Relaxed structures: LaScO3

Films of LaScO3 with (001) faces were cut to different thicknesses. Each has the bulk's composition, and bare surfaces. The in-plane lattice was held at the bulk's, and all atoms relaxed.

The (001) surface of LaScO3 (Pnma), 8.5 Å film, relaxed in PBEsol:
30
Lattice="5.764 0 0 0 8.0391 0 0 0 20.9419" pbc="T T F"
O 0.816 0.077 6.823
O 0.816 3.943 6.823
O 3.202 6.029 7.071
La 5.555 6.029 7.525
La 5.58 2.01 7.62
Sc 2.634 4.129 7.665
Sc 2.634 7.93 7.665
O 3.017 2.01 7.84
O 4.492 4.289 8.83
O 4.492 7.77 8.83
O 1.739 4.465 9.393
O 1.739 7.593 9.393
O 0.298 2.01 9.909
La 2.713 2.01 10.38
Sc 0 0 10.471
Sc 0 4.02 10.471
La 3.051 6.029 10.562
O 5.466 6.029 11.033
O 4.025 0.446 11.549
O 4.025 3.574 11.549
O 1.272 0.269 12.112
O 1.272 3.75 12.112
O 2.747 6.029 13.102
Sc 3.13 0.109 13.277
Sc 3.13 3.91 13.277
La 0.184 6.029 13.321
La 0.209 2.01 13.417
O 2.562 2.01 13.871
O 4.948 4.096 14.119
O 4.948 7.962 14.119
